Relaxed structures from a DFT study of Ta on Y's site in Y2O3 (Ia-3)

They can include metastable forms and reference structures, such as a clean host or a free molecule. Learned potentials proposed many of the starting structures, and made any amorphous part.

A periodic cell (O48TaY31, charge +2), relaxed in r2SCAN:
80
Lattice="0 0 -10.6087 0 10.6087 0 10.6087 0 0" pbc="T T T"
Y 7.952 2.286 -10.597
Y 2.664 3.005 -10.563
O 9.261 9.331 -9.785
O 3.841 1.387 -9.57
O 6.82 3.914 -9.575
O 1.486 6.737 -9.571
O 9.783 1.346 -9.334
O 1.275 9.783 -9.267
O 1.04 3.842 -9.224
O 6.353 6.812 -9.249
O 4.192 9.12 -9.239
O 6.737 1.041 -9.124
O 3.924 4.259 -9.114
O 9.235 6.415 -9.122
Y 5.324 2.664 -8.295
Y 0.014 7.954 -8.324
Y 7.618 5.319 -7.957
Y 8.321 10.593 -7.956
Y 3.004 0.048 -7.947
Y 2.314 5.325 -7.947
Y 0.048 2.665 -7.605
Y 5.288 7.954 -7.622
O 1.386 1.041 -6.768
O 9.245 4.255 -6.814
O 3.918 6.361 -6.79
O 6.693 9.572 -6.825
O 4.258 1.497 -6.686
O 6.359 3.821 -6.692
O 1.034 6.821 -6.697
O 9.567 9.121 -6.74
O 9.118 1.372 -6.418
O 1.497 3.926 -6.352
O 6.786 6.69 -6.363
O 3.795 9.246 -6.357
Y -0.001 -0.001 -5.307
Y 5.304 0 -5.307
Y 2.663 2.315 -5.286
Y 7.953 2.989 -5.323
Y -0.001 5.304 -5.306
Y 5.303 5.304 -5.307
Y 2.653 7.619 -5.292
Y 7.944 8.293 -5.328
O 6.811 1.362 -4.257
O 3.821 3.919 -4.252
O 9.11 6.683 -4.262
O 1.489 9.236 -4.195
O 1.04 1.487 -3.873
O 9.572 3.787 -3.917
O 4.246 6.787 -3.921
O 6.348 9.111 -3.928
O 3.914 1.036 -3.791
O 6.689 4.248 -3.825
O 1.361 6.355 -3.798
O 9.221 9.567 -3.845
Y 5.319 2.654 -2.992
Y 10.558 7.944 -3.008
Y 2.286 0.015 -2.658
Y 2.988 5.287 -2.658
Y 8.292 5.283 -2.667
Y 7.602 10.56 -2.667
Y 10.593 2.656 -2.29
Y 5.283 7.944 -2.318
O 1.371 4.193 -1.492
O 6.682 6.348 -1.5
O 3.87 9.568 -1.49
O 6.414 1.489 -1.375
O 4.253 3.796 -1.365
O 9.566 6.765 -1.389
O 9.33 0.824 -1.349
O 0.827 9.264 -1.279
O 9.12 3.87 -1.043
O 3.785 6.694 -1.039
O 6.764 9.221 -1.044
O 1.343 1.276 -0.826
Y 7.943 7.603 -0.051
Y 5.303 0 -0.003
Ta 10.604 0.001 -0.003
Y 5.303 5.304 -0.002
Y 10.607 5.304 -0.002
Y 2.655 8.321 -0.017

A periodic cell (O48TaY31), relaxed in r2SCAN:
80
Lattice="0 0 -10.6087 0 10.6087 0 10.6087 0 0" pbc="T T T"
Y 2.556 2.917 -10.512
Ta 0.187 0.18 -10.431
O 3.921 1.385 -9.629
O 6.805 3.92 -9.579
O 1.49 6.707 -9.587
O 9.27 9.334 -9.649
O 9.586 1.386 -9.318
O 6.346 6.823 -9.251
O 4.206 9.125 -9.255
O 0.991 3.913 -9.226
O 1.301 9.578 -9.227
O 6.715 1.024 -9.128
O 3.899 4.237 -9.112
O 9.223 6.388 -9.133
Y 5.324 2.648 -8.321
Y 0 7.947 -8.331
Y 2.927 0.099 -8.063
Y 2.297 5.316 -7.961
Y 7.619 5.308 -7.968
Y 8.307 10.569 -7.973
Y 0.109 2.547 -7.694
Y 5.266 7.967 -7.627
O 9.246 4.253 -6.835
O 3.919 6.348 -6.799
O 6.678 9.553 -6.822
O 1.395 0.983 -6.699
O 4.247 1.498 -6.719
O 6.357 3.81 -6.7
O 1.04 6.799 -6.689
O 9.559 9.093 -6.699
O 9.134 1.356 -6.417
O 1.506 3.892 -6.374
O 6.787 6.682 -6.36
O 3.782 9.238 -6.359
Y 7.978 2.983 -5.353
Y 2.659 2.29 -5.296
Y 0.001 5.282 -5.329
Y 5.304 5.294 -5.316
Y 2.652 7.61 -5.3
Y 7.949 8.286 -5.311
Y 5.291 10.6 -5.33
Y 10.602 10.591 -5.299
O 6.83 1.359 -4.274
O 3.82 3.911 -4.262
O 9.128 6.684 -4.263
O 1.487 9.216 -4.222
O 1.036 1.483 -3.903
O 9.564 3.789 -3.94
O 4.261 6.778 -3.928
O 6.356 9.118 -3.927
O 3.93 1.032 -3.812
O 6.692 4.251 -3.833
O 1.369 6.338 -3.787
O 9.232 9.554 -3.813
Y 5.318 2.643 -3
Y 10.602 7.973 -2.962
Y 8.296 5.299 -2.672
Y 2.289 10.6 -2.663
Y 2.992 5.259 -2.642
Y 7.655 10.593 -2.638
Y 10.577 2.636 -2.311
Y 5.307 7.939 -2.325
O 1.365 4.194 -1.487
O 6.693 6.347 -1.491
O 3.92 9.55 -1.517
O 9.341 0.961 -1.352
O 6.396 1.479 -1.397
O 4.26 3.774 -1.372
O 9.561 6.798 -1.388
O 0.969 9.26 -1.275
O 9.102 3.911 -1.06
O 3.8 6.67 -1.054
O 6.804 9.223 -1.058
O 1.395 1.291 -1.032
Y 7.956 2.279 -0.011
Y 5.291 5.281 -0.009
Y 10.599 5.312 -0.019
Y 7.98 7.647 -0.019
Y 2.647 8.298 -0.04
Y 5.32 10.594 -0.02

A periodic cell (O48TaY31, charge +1, atomic moments summing to 0.8 μB), relaxed in r2SCAN:
80
Lattice="0 0 -10.6087 0 10.6087 0 10.6087 0 0" pbc="T T T"
Y 7.959 2.292 -10.597
Y 2.638 2.979 -10.578
O 9.238 9.319 -9.673
O 3.83 1.379 -9.577
O 6.811 3.923 -9.568
O 1.491 6.708 -9.57
O 9.67 1.369 -9.322
O 1.033 3.83 -9.232
O 6.355 6.817 -9.246
O 4.208 9.12 -9.237
O 1.288 9.67 -9.242
O 6.707 1.04 -9.119
O 3.917 4.252 -9.119
O 9.233 6.399 -9.123
Y 5.313 2.658 -8.3
Y 0.013 7.959 -8.319
Y 2.979 0.033 -7.972
Y 2.309 5.314 -7.953
Y 7.616 5.32 -7.96
Y 8.315 10.594 -7.962
Y 0.032 2.639 -7.631
Y 5.287 7.958 -7.62
O 1.377 1.034 -6.781
O 9.242 4.253 -6.82
O 3.919 6.354 -6.793
O 6.684 9.565 -6.814
O 4.251 1.492 -6.693
O 6.353 3.818 -6.691
O 1.042 6.811 -6.688
O 9.567 9.116 -6.711
O 9.119 1.374 -6.402
O 1.491 3.918 -6.358
O 6.789 6.688 -6.357
O 3.79 9.243 -6.358
Y 5.304 0 -5.307
Y 10.608 0 -5.307
Y 2.657 2.31 -5.297
Y 7.957 2.991 -5.323
Y 5.303 5.304 -5.307
Y 10.608 5.304 -5.307
Y 2.65 7.617 -5.291
Y 7.949 8.298 -5.317
O 6.817 1.365 -4.255
O 3.817 3.92 -4.257
O 9.115 6.69 -4.255
O 1.487 9.234 -4.212
O 1.04 1.492 -3.903
O 9.564 3.797 -3.926
O 4.253 6.79 -3.923
O 6.355 9.116 -3.921
O 3.922 1.043 -3.799
O 6.687 4.254 -3.821
O 1.364 6.356 -3.793
O 9.228 9.574 -3.833
Y 5.319 2.651 -2.994
Y 10.574 7.969 -2.983
Y 2.291 0.014 -2.652
Y 2.99 5.288 -2.653
Y 8.297 5.294 -2.661
Y 7.628 10.575 -2.642
Y 10.593 2.649 -2.295
Y 5.293 7.95 -2.313
O 1.373 4.209 -1.49
O 6.689 6.356 -1.495
O 3.898 9.568 -1.495
O 9.319 0.938 -1.372
O 6.398 1.488 -1.376
O 4.252 3.791 -1.368
O 9.573 6.778 -1.382
O 0.937 9.239 -1.292
O 9.115 3.9 -1.044
O 3.796 6.685 -1.046
O 6.777 9.229 -1.037
O 1.368 1.289 -0.941
Y 5.303 -0.001 -0.002
Ta 10.608 0 -0.002
Y 5.304 5.304 -0.002
Y 10.607 5.304 -0.002
Y 7.968 7.628 -0.035
Y 2.648 8.316 -0.017

A periodic cell (O48TaY31, charge +2), relaxed in r2SCAN:
80
Lattice="0 0 -10.6087 0 10.6087 0 10.6087 0 0" pbc="T T T"
Y 7.967 7.627 -10.607
Y 2.669 8.316 -10.604
O 6.785 3.933 -9.557
O 9.183 9.244 -9.56
O 1.492 6.735 -9.546
O 3.636 1.256 -9.383
O 9.556 1.5 -9.234
O 1.032 3.838 -9.239
O 6.317 6.832 -9.237
O 6.657 1.055 -9.119
O 3.919 4.218 -9.118
O 9.226 6.371 -9.099
O 4.189 9.269 -9.122
O 1.544 9.715 -8.965
Y 5.317 2.668 -8.291
Y -0.001 7.948 -8.278
Ta 3.029 0.002 -7.96
Y 8.305 0 -7.959
Y 2.308 5.304 -7.959
Y 7.615 5.304 -7.958
Y 0 2.66 -7.64
Y 5.316 7.941 -7.627
O 1.544 0.897 -6.955
O 4.19 1.34 -6.796
O 9.226 4.238 -6.818
O 3.919 6.39 -6.8
O 6.657 9.554 -6.8
O 6.317 3.777 -6.68
O 1.032 6.77 -6.678
O 9.556 9.108 -6.684
O 3.633 9.352 -6.537
O 9.183 1.365 -6.357
O 1.492 3.875 -6.371
O 6.785 6.676 -6.36
Y 2.668 2.293 -5.314
Y 7.968 2.982 -5.311
Y 5.3 5.307 -5.3
Y 10.601 5.285 -5.302
Y 2.609 7.596 -5.302
Y 7.961 8.282 -5.304
Y 0.005 10.562 -5.302
Y 5.336 10.605 -5.292
O 6.789 1.358 -4.288
O 3.803 3.909 -4.278
O 9.124 6.678 -4.259
O 1.511 9.222 -4.244
O 1.06 1.491 -3.985
O 9.556 3.802 -3.934
O 4.247 6.81 -3.936
O 6.339 9.117 -3.933
O 3.936 1.032 -3.849
O 6.679 4.251 -3.822
O 1.381 6.344 -3.825
O 9.245 9.567 -3.821
Y 5.303 2.658 -3.003
Y 0.002 7.947 -2.98
Y 2.321 0 -2.655
Y 7.623 0 -2.654
Y 2.995 5.304 -2.654
Y 8.292 5.304 -2.654
Y 0.002 2.662 -2.329
Y 5.303 7.951 -2.307
O 9.245 1.042 -1.488
O 1.381 4.264 -1.484
O 6.678 6.357 -1.487
O 3.936 9.578 -1.461
O 6.339 1.492 -1.377
O 4.247 3.798 -1.373
O 9.556 6.807 -1.375
O 1.061 9.118 -1.325
O 1.511 1.387 -1.065
O 9.124 3.93 -1.05
O 3.803 6.7 -1.031
O 6.789 9.251 -1.021
Y 0.007 0.046 -0.006
Y 5.335 0.005 -0.017
Y 7.961 2.327 -0.005
Y 2.609 3.014 -0.007
Y 5.3 5.302 -0.009
Y 10.601 5.324 -0.006

A periodic cell (O48TaY31), relaxed in r2SCAN:
80
Lattice="0 0 -10.6087 0 10.6087 0 10.6087 0 0" pbc="T T T"
Y 0.066 0.09 -10.587
Y 7.957 7.624 -10.598
Y 2.689 8.324 -10.599
Y 2.557 2.943 -10.517
O 3.896 1.345 -9.624
O 6.792 3.936 -9.57
O 1.496 6.751 -9.561
O 9.186 9.249 -9.573
O 9.53 1.519 -9.251
O 0.968 3.937 -9.231
O 6.301 6.837 -9.241
O 6.713 1.046 -9.127
O 3.905 4.226 -9.107
O 9.219 6.378 -9.1
O 4.127 9.335 -9.125
O 1.479 9.671 -8.992
Ta 2.76 0.37 -8.254
Y 5.336 2.653 -8.339
Y 0.009 7.956 -8.288
Y 2.292 5.311 -7.955
Y 7.606 5.32 -7.955
Y 8.328 10.607 -7.967
Y 0.084 2.596 -7.687
Y 5.237 8.01 -7.585
O 4.061 1.341 -6.93
O 1.465 0.861 -6.837
O 9.226 4.25 -6.828
O 3.915 6.309 -6.804
O 6.709 9.568 -6.827
O 6.322 3.752 -6.689
O 1.026 6.77 -6.681
O 9.571 9.096 -6.684
O 9.188 1.358 -6.362
O 1.499 3.867 -6.364
O 6.773 6.678 -6.35
O 3.971 9.056 -6.088
Y 2.667 2.27 -5.322
Y 7.986 2.971 -5.331
Y 5.296 5.283 -5.311
Y 10.603 5.276 -5.322
Y 2.659 7.565 -5.274
Y 7.958 8.283 -5.315
Y 0.009 10.546 -5.292
Y 5.303 10.562 -5.349
O 6.821 1.367 -4.279
O 3.804 3.88 -4.279
O 9.122 6.673 -4.27
O 1.49 9.193 -4.226
O 1.057 1.482 -3.987
O 3.944 1.034 -3.871
O 9.563 3.797 -3.943
O 4.271 6.721 -3.891
O 6.37 9.114 -3.933
O 6.687 4.243 -3.827
O 1.365 6.297 -3.776
O 9.247 9.55 -3.814
Y 5.312 2.635 -3.002
Y 0.012 7.94 -2.978
Y 8.29 5.303 -2.667
Y 2.341 10.588 -2.676
Y 7.634 10.606 -2.671
Y 3.003 5.258 -2.625
Y 0.013 2.658 -2.341
Y 5.318 7.933 -2.332
O 9.261 1.055 -1.497
O 1.37 4.247 -1.464
O 6.677 6.335 -1.489
O 3.964 9.557 -1.491
O 6.364 1.474 -1.388
O 4.261 3.78 -1.369
O 9.537 6.819 -1.383
O 1.075 9.118 -1.324
O 1.523 1.383 -1.146
O 9.122 3.942 -1.062
O 6.824 9.219 -1.053
O 3.805 6.694 -1.02
Y 7.966 2.324 -0.025
Y 5.28 5.293 -0.002
Y 10.604 5.348 -0.024
Y 5.374 10.577 -0.001

A periodic cell (O48TaY31, charge -2), relaxed in r2SCAN:
80
Lattice="0 0 -10.6087 0 10.6087 0 10.6087 0 0" pbc="T T T"
Y 7.952 7.644 -10.584
Y 2.695 8.324 -10.585
Y 5.355 10.555 -10.59
Y 0.132 0.145 -10.512
Y 2.495 2.934 -10.435
O 3.869 1.32 -9.703
O 6.762 3.926 -9.577
O 1.493 6.737 -9.564
O 9.168 9.266 -9.552
O 9.468 1.537 -9.233
O 0.876 3.983 -9.22
O 3.898 4.342 -9.19
O 6.329 6.807 -9.242
O 4.269 9.159 -9.226
O 6.668 1.052 -9.11
O 9.213 6.401 -9.096
O 1.49 9.623 -9.037
Ta 2.668 0.542 -8.253
Y 5.212 2.656 -8.324
Y 0.034 7.99 -8.295
Y 8.302 0.016 -7.963
Y 7.593 5.297 -7.975
Y 2.275 5.254 -7.936
Y 0.161 2.56 -7.711
Y 5.231 7.987 -7.596
O 1.43 0.785 -6.759
O 4.221 1.253 -6.846
O 9.183 4.271 -6.81
O 3.896 6.274 -6.794
O 6.713 9.539 -6.83
O 6.287 3.756 -6.696
O 1.018 6.781 -6.68
O 9.566 9.101 -6.672
O 9.175 1.361 -6.352
O 1.408 3.913 -6.256
O 6.781 6.657 -6.346
O 3.979 9.013 -6.081
Y 2.682 2.277 -5.416
Y 5.29 10.552 -5.36
Y 7.973 2.974 -5.349
Y 5.29 5.281 -5.31
Y 10.557 5.292 -5.327
Y 2.644 7.558 -5.275
Y 7.946 8.28 -5.316
Y 10.593 10.568 -5.265
O 6.822 1.36 -4.279
O 3.802 3.876 -4.305
O 9.096 6.691 -4.244
O 1.477 9.193 -4.228
O 1.05 1.502 -3.995
O 3.936 1.032 -3.879
O 9.53 3.808 -3.938
O 4.257 6.713 -3.891
O 6.382 9.092 -3.922
O 6.675 4.242 -3.825
O 1.343 6.31 -3.765
O 9.234 9.547 -3.796
Y 5.291 2.622 -3.008
Y 0.008 7.96 -2.955
Y 2.33 0.005 -2.684
Y 7.633 0.005 -2.654
Y 8.274 5.309 -2.662
Y 2.985 5.238 -2.627
Y 0.004 2.665 -2.346
Y 5.303 7.941 -2.336
O 9.248 1.085 -1.502
O 1.345 4.268 -1.454
O 6.676 6.357 -1.506
O 3.957 9.564 -1.521
O 6.355 1.471 -1.396
O 4.265 3.786 -1.404
O 9.52 6.839 -1.377
O 1.076 9.14 -1.335
O 1.512 1.415 -1.189
O 9.094 3.96 -1.056
O 3.793 6.686 -1.055
O 6.824 9.22 -1.06
Y 7.938 2.324 -0.012
Y 5.276 5.289 -0.029
Y 10.588 5.373 -0.021

A periodic cell (O48TaY31, charge -1, atomic moments summing to 0.7 μB), relaxed in r2SCAN:
80
Lattice="0 0 -10.6087 0 10.6087 0 10.6087 0 0" pbc="T T T"
Y 7.958 7.626 -10.595
Y 2.687 8.33 -10.582
Y 5.369 10.568 -10.602
Y 0.127 0.117 -10.528
Y 2.533 2.917 -10.474
O 3.925 1.354 -9.687
O 6.787 3.934 -9.575
O 1.495 6.733 -9.571
O 9.167 9.252 -9.564
O 9.509 1.527 -9.24
O 0.935 3.957 -9.225
O 6.304 6.836 -9.24
O 6.709 1.043 -9.121
O 3.901 4.254 -9.118
O 9.214 6.379 -9.107
O 4.156 9.317 -9.135
O 1.453 9.598 -9.011
Ta 2.707 0.447 -8.282
Y 5.304 2.643 -8.337
Y 0.015 7.968 -8.294
Y 8.326 0.003 -7.965
Y 2.283 5.307 -7.957
Y 7.604 5.311 -7.964
Y 0.124 2.571 -7.7
Y 5.23 8.015 -7.587
O 4.148 1.354 -6.87
O 1.453 0.82 -6.803
O 9.224 4.258 -6.827
O 3.909 6.304 -6.803
O 6.712 9.562 -6.829
O 6.324 3.762 -6.695
O 1.027 6.774 -6.678
O 9.567 9.092 -6.677
O 9.187 1.359 -6.356
O 6.776 6.674 -6.353
O 1.493 3.877 -6.345
O 3.973 9.052 -6.082
Y 5.3 10.573 -5.36
Y 2.681 2.26 -5.35
Y 7.987 2.976 -5.34
Y 5.297 5.282 -5.316
Y 10.599 5.273 -5.325
Y 2.66 7.565 -5.273
Y 7.951 8.281 -5.314
Y 0.002 10.55 -5.286
O 6.829 1.369 -4.278
O 3.808 3.877 -4.286
O 9.12 6.674 -4.267
O 1.487 9.19 -4.228
O 1.059 1.483 -3.992
O 3.949 1.035 -3.864
O 9.559 3.799 -3.945
O 4.27 6.716 -3.892
O 6.377 9.109 -3.929
O 6.687 4.246 -3.83
O 1.363 6.298 -3.775
O 9.245 9.543 -3.806
Y 5.312 2.634 -2.998
Y 0.016 7.945 -2.97
Y 7.64 0.001 -2.662
Y 8.289 5.302 -2.667
Y 2.344 10.591 -2.679
Y 3.002 5.248 -2.62
Y 0.013 2.654 -2.342
Y 5.314 7.936 -2.333
O 9.264 1.063 -1.495
O 1.364 4.25 -1.461
O 6.677 6.337 -1.497
O 3.965 9.553 -1.496
O 6.371 1.472 -1.391
O 4.272 3.787 -1.378
O 9.533 6.825 -1.387
O 1.083 9.125 -1.331
O 1.524 1.392 -1.18
O 9.113 3.945 -1.066
O 6.83 9.212 -1.063
O 3.804 6.689 -1.026
Y 7.964 2.321 -0.022
Y 5.279 5.289 -0.006
Y 10.597 5.351 -0.026

A periodic cell (O48TaY31, charge +1, atomic moments summing to 0.8 μB), relaxed in r2SCAN:
80
Lattice="0 0 -10.6087 0 10.6087 0 10.6087 0 0" pbc="T T T"
Y 0.029 0.033 -10.593
Y 7.957 2.313 -10.608
Y 2.617 3.006 -10.604
Y 7.968 7.622 -10.606
Y 5.31 10.598 -10.596
O 6.788 3.924 -9.559
O 1.496 6.707 -9.564
O 9.168 9.243 -9.566
O 3.609 1.278 -9.409
O 9.563 1.501 -9.227
O 1.03 3.83 -9.235
O 6.327 6.82 -9.234
O 4.222 9.177 -9.193
O 6.663 1.046 -9.116
O 3.92 4.227 -9.112
O 9.23 6.37 -9.102
O 1.525 9.647 -9.017
Y 5.299 2.643 -8.281
Y 0.026 7.967 -8.296
Y 8.31 0 -7.958
Y 2.305 5.306 -7.96
Y 7.614 5.304 -7.959
Ta 3.051 10.608 -7.957
Y 0.025 2.642 -7.622
Y 5.297 7.964 -7.639
O 1.525 0.964 -6.901
O 9.23 4.241 -6.815
O 3.92 6.38 -6.803
O 6.662 9.56 -6.803
O 4.222 1.431 -6.725
O 6.327 3.789 -6.684
O 1.03 6.78 -6.683
O 9.564 9.109 -6.69
O 3.609 9.331 -6.508
O 1.496 3.904 -6.357
O 6.788 6.684 -6.36
O 9.168 1.366 -6.35
Y 5.313 0.013 -5.323
Y 2.664 2.299 -5.31
Y 7.968 2.988 -5.312
Y 5.304 5.312 -5.307
Y 10.598 5.292 -5.307
Y 2.616 7.602 -5.314
Y 7.958 8.295 -5.31
Y 0.03 10.577 -5.324
O 6.787 1.364 -4.289
O 3.812 3.923 -4.27
O 9.116 6.684 -4.262
O 1.508 9.22 -4.246
O 1.047 1.488 -3.963
O 9.56 3.804 -3.931
O 4.251 6.815 -3.938
O 6.336 9.121 -3.935
O 3.933 1.03 -3.831
O 6.682 4.256 -3.821
O 1.377 6.345 -3.824
O 9.244 9.576 -3.828
Y 5.302 2.652 -3.003
Y 10.607 7.956 -2.986
Y 2.311 0.001 -2.654
Y 7.614 -0.001 -2.654
Y 2.994 5.305 -2.654
Y 8.298 5.304 -2.654
Y 10.606 2.653 -2.321
Y 5.304 7.956 -2.305
O 9.244 1.033 -1.48
O 1.377 4.263 -1.487
O 6.682 6.351 -1.489
O 3.933 9.578 -1.48
O 6.336 1.489 -1.375
O 4.251 3.796 -1.372
O 9.559 6.805 -1.377
O 1.047 9.122 -1.346
O 1.506 1.39 -1.062
O 9.116 3.925 -1.046
O 3.813 6.687 -1.039
O 6.786 9.245 -1.019
Y 5.303 5.296 -0.002
Y 10.599 5.317 -0.002
Y 2.664 8.311 0.001

A periodic cell (O48TaY31, charge -1, atomic moments summing to 0.7 μB), relaxed in r2SCAN:
80
Lattice="0 0 -10.6087 0 10.6087 0 10.6087 0 0" pbc="T T T"
Y 7.949 7.629 -10.59
Y 2.692 8.329 -10.587
Y 5.354 10.556 -10.599
Y 0.112 0.124 -10.535
Y 2.519 2.935 -10.476
O 3.879 1.328 -9.668
O 6.774 3.928 -9.574
O 1.487 6.742 -9.571
O 9.169 9.257 -9.564
O 9.491 1.532 -9.24
O 0.921 3.966 -9.226
O 6.319 6.809 -9.235
O 4.231 9.206 -9.204
O 6.688 1.043 -9.119
O 3.892 4.253 -9.116
O 9.213 6.387 -9.099
O 1.469 9.622 -9.023
Ta 2.666 0.49 -8.262
Y 5.291 2.643 -8.336
Y 0.016 7.976 -8.296
Y 8.313 0.005 -7.967
Y 2.271 5.311 -7.957
Y 7.599 5.307 -7.964
Y 0.107 2.581 -7.703
Y 5.229 8.005 -7.595
O 4.121 1.368 -6.862
O 1.422 0.837 -6.783
O 9.215 4.256 -6.822
O 3.901 6.298 -6.802
O 6.703 9.563 -6.829
O 6.311 3.756 -6.695
O 1.018 6.78 -6.679
O 9.561 9.099 -6.677
O 9.168 1.361 -6.358
O 1.478 3.887 -6.341
O 6.775 6.665 -6.347
O 3.964 9.05 -6.094
Y 5.281 10.571 -5.367
Y 2.659 2.272 -5.337
Y 7.976 2.978 -5.337
Y 5.286 5.282 -5.315
Y 10.587 5.279 -5.325
Y 2.653 7.569 -5.275
Y 7.94 8.283 -5.317
Y 10.59 10.558 -5.274
O 6.812 1.37 -4.281
O 3.795 3.882 -4.283
O 9.108 6.678 -4.263
O 1.474 9.193 -4.231
O 1.04 1.491 -3.982
O 3.934 1.037 -3.867
O 9.549 3.803 -3.942
O 4.261 6.719 -3.893
O 6.364 9.11 -3.931
O 6.676 4.247 -3.827
O 1.353 6.303 -3.774
O 9.229 9.543 -3.803
Y 5.297 2.634 -2.998
Y 0.007 7.95 -2.968
Y 7.624 0.004 -2.664
Y 8.278 5.304 -2.664
Y 2.326 10.595 -2.68
Y 2.992 5.251 -2.62
Y 0 2.661 -2.335
Y 5.303 7.938 -2.334
O 9.251 1.065 -1.496
O 1.353 4.257 -1.459
O 6.668 6.34 -1.493
O 3.954 9.56 -1.514
O 6.354 1.472 -1.394
O 4.256 3.782 -1.374
O 9.521 6.829 -1.385
O 1.067 9.134 -1.334
O 1.516 1.4 -1.171
O 9.099 3.948 -1.059
O 6.821 9.214 -1.063
O 3.795 6.685 -1.033
Y 7.945 2.318 -0.022
Y 5.269 5.288 -0.004
Y 10.586 5.359 -0.024

A periodic cell (O48TaY31, charge -1, atomic moments summing to 0.7 μB), relaxed in r2SCAN:
80
Lattice="0 0 -10.6087 0 10.6087 0 10.6087 0 0" pbc="T T T"
Y 5.266 0.028 -10.557
Y 10.577 5.317 -10.604
Y 7.961 7.624 -10.595
Y 2.638 8.318 -10.601
O 3.951 1.547 -9.807
O 6.774 3.945 -9.582
O 1.464 6.707 -9.584
O 9.143 9.24 -9.568
O 9.551 1.503 -9.25
O 1.012 3.818 -9.247
O 6.303 6.849 -9.231
O 1.389 9.752 -9.163
O 6.692 1.039 -9.1
O 3.896 4.309 -9.126
O 9.21 6.351 -9.107
O 4.087 9.213 -9.069
Y 5.234 2.614 -8.324
Y 0.083 8.011 -8.226
Y 2.266 5.29 -7.972
Y 7.594 5.303 -7.962
Y 8.3 10.599 -7.959
Ta 2.622 10.069 -7.679
Y 0.014 2.62 -7.631
Y 5.28 7.962 -7.595
O 1.484 0.965 -6.895
O 9.215 4.214 -6.833
O 3.883 6.356 -6.807
O 6.669 9.563 -6.805
O 6.335 3.824 -6.696
O 0.915 6.637 -6.699
O 9.475 9.07 -6.684
O 4.305 1.524 -6.642
O 9.165 1.346 -6.363
O 1.48 3.859 -6.357
O 6.761 6.685 -6.353
O 3.847 9.302 -6.276
Y 2.511 7.658 -5.439
Y 0.096 10.481 -5.388
Y 5.34 0.065 -5.323
Y 2.689 2.284 -5.331
Y 7.941 2.978 -5.339
Y 10.575 5.241 -5.297
Y 5.264 5.313 -5.314
Y 7.931 8.285 -5.291
O 6.815 1.392 -4.253
O 3.784 3.926 -4.271
O 9.087 6.651 -4.259
O 1.501 9.199 -4.156
O 1.052 1.464 -3.977
O 9.514 3.774 -3.935
O 1.342 6.342 -3.863
O 4.242 6.825 -3.948
O 6.341 9.134 -3.924
O 3.941 1.044 -3.785
O 6.657 4.266 -3.828
O 9.238 9.537 -3.819
Y 5.298 2.668 -2.983
Y 10.595 7.939 -2.986
Y 8.267 5.293 -2.654
Y 2.98 5.353 -2.691
Y 7.609 10.602 -2.655
Y 2.311 0.002 -2.642
Y 10.599 2.649 -2.348
Y 5.283 7.972 -2.32
O 9.211 1.06 -1.515
O 1.343 4.295 -1.544
O 6.663 6.357 -1.499
O 6.344 1.488 -1.381
O 4.251 3.877 -1.419
O 9.536 6.795 -1.379
O 3.917 9.563 -1.447
O 1.02 9.11 -1.344
O 1.46 1.404 -1.085
O 9.099 3.924 -1.053
O 3.787 6.718 -1.037
O 6.799 9.233 -1.039
Y 10.566 0.039 -0.05
Y 7.928 2.32 -0.002
Y 2.644 3.027 -0.037
Y 5.281 5.32 -0.005

A periodic cell (O48TaY31, charge -2), relaxed in r2SCAN:
80
Lattice="0 0 -10.6087 0 10.6087 0 10.6087 0 0" pbc="T T T"
Y 7.961 7.661 -10.568
Y 2.708 8.335 -10.58
Y 5.359 10.558 -10.583
Y 0.14 0.167 -10.498
Y 2.5 2.96 -10.429
O 3.853 1.308 -9.664
O 6.766 3.934 -9.565
O 1.503 6.758 -9.552
O 9.18 9.286 -9.537
O 4.371 9.045 -9.306
O 9.465 1.557 -9.221
O 0.885 4.004 -9.21
O 3.907 4.349 -9.17
O 6.365 6.79 -9.224
O 6.665 1.065 -9.099
O 9.233 6.424 -9.078
O 1.521 9.653 -9.033
Y 5.228 2.673 -8.312
Y 0.049 8.017 -8.284
Ta 2.641 0.603 -8.224
Y 8.305 0.034 -7.951
Y 7.611 5.308 -7.965
Y 2.28 5.28 -7.924
Y 0.158 2.586 -7.699
Y 5.249 7.987 -7.593
O 4.201 1.313 -6.824
O 9.201 4.28 -6.798
O 3.905 6.288 -6.781
O 6.715 9.558 -6.821
O 1.414 0.814 -6.72
O 6.3 3.771 -6.686
O 1.026 6.804 -6.669
O 9.57 9.12 -6.659
O 9.168 1.378 -6.339
O 6.796 6.667 -6.334
O 1.422 3.942 -6.246
O 3.976 9.039 -6.103
Y 2.672 2.305 -5.384
Y 5.283 10.572 -5.359
Y 7.978 2.992 -5.333
Y 5.298 5.298 -5.298
Y 10.565 5.315 -5.313
Y 2.653 7.583 -5.27
Y 7.948 8.299 -5.305
Y 10.584 10.588 -5.244
O 6.819 1.379 -4.273
O 3.809 3.897 -4.287
O 9.101 6.709 -4.231
O 1.48 9.214 -4.22
O 1.045 1.521 -3.97
O 3.935 1.05 -3.868
O 9.538 3.828 -3.924
O 4.265 6.736 -3.886
O 6.377 9.116 -3.917
O 6.68 4.259 -3.809
O 1.351 6.33 -3.756
O 9.231 9.56 -3.78
Y 5.293 2.636 -2.996
Y 0.013 7.98 -2.943
Y 2.329 0.023 -2.671
Y 7.632 0.025 -2.646
Y 2.991 5.258 -2.617
Y 8.28 5.327 -2.647
Y 0.006 2.687 -2.328
Y 5.31 7.958 -2.326
O 9.251 1.105 -1.492
O 6.682 6.374 -1.491
O 3.961 9.584 -1.526
O 6.356 1.486 -1.386
O 4.263 3.796 -1.384
O 1.351 4.288 -1.44
O 9.526 6.857 -1.365
O 1.076 9.165 -1.329
O 1.519 1.437 -1.171
O 3.798 6.696 -1.053
O 6.836 9.237 -1.054
O 9.099 3.98 -1.039
Y 7.939 2.339 -0.003
Y 5.284 5.309 -0.014
Y 10.595 5.396 -0.007
